Tetragonal Sc2Ni2In from first principles

The starting structure is Materials Project mp-13416.

Method
VASP relaxed the atoms and the lattice in PBE, with PBE PAW potentials (Sc_sv, Ni_pv, In_d), a 520 eV cutoff, Gaussian smearing of 0.1 eV and 4×4×8 k-points along the computed cell's own vectors. The spins are collinear and spin–orbit coupling is left out, so no moment has an orbital part. An atom's moment is the part within a sphere round it, so the atoms' moments needn't add up to the cell's.

Computing times, on virtual CPUs of a shared server
Method | k-points | Work | Runs | Total CPU time
PBE (VASP) | 4×4×8 | 1 cell of 10 atoms, relaxed | 7 | 7.9 h
A total includes any relaxation, mostly from another method's geometry, and further runs for band edges, spin states, other properties or references, whose cells and meshes can differ.

The PBE formation energy is against the pure elements, each relaxed by the same method, and has no fitted corrections. In a test on known compounds, such values lay typically 0.05 eV per atom from measured enthalpies, and over 0.18 in one case of ten. It doesn't show whether the crystal is stable against other compounds.

Structure
The crystal is tetragonal, P4/mbm (No. 127), with a = 7.210 Å, c = 3.304 Å. These and the sites are of the conventional cell, and the computed one has 10 atoms.

Element | Site | Position | Spin moment in PBE (μB)
Sc | 4h | 0.3305, 0.1695, 1/2 | 0.00
Ni | 4g | 0.1237, 0.3763, 0 | 0.00
In | 2a | 0, 0, 0 | 0.00

Results
Property | Method and value
Net spin moment of the 10-atom cell | PBE gives 0.00 μB
Formation energy | PBE gives −0.532 eV/atom
Volume | PBE gives 17.18 Å³ per atom

In PBE the state given has no atom with a moment of 0.1 μB or more, and no gap or one of under 0.1 eV. Its spins started with sizes of 1.5 μB on Ni. The crystal was first relaxed from a start with parallel spins, and two other patterns of signs were then tried at that geometry. Both ended with much the same moments as the first. An order that wasn't tried may lie lower. The relaxation kept the symmetry of the atoms and their starting spins. Any distortions of under 0.02 Å were then averaged out.

Experiment
The measured lattice constant a is 7.1679 Å (Pöttgen et al., 1996), while PBE gives 7.210 Å. The measured lattice constant c is 3.33154 Å (Pöttgen et al., 1996), while PBE gives 3.304 Å.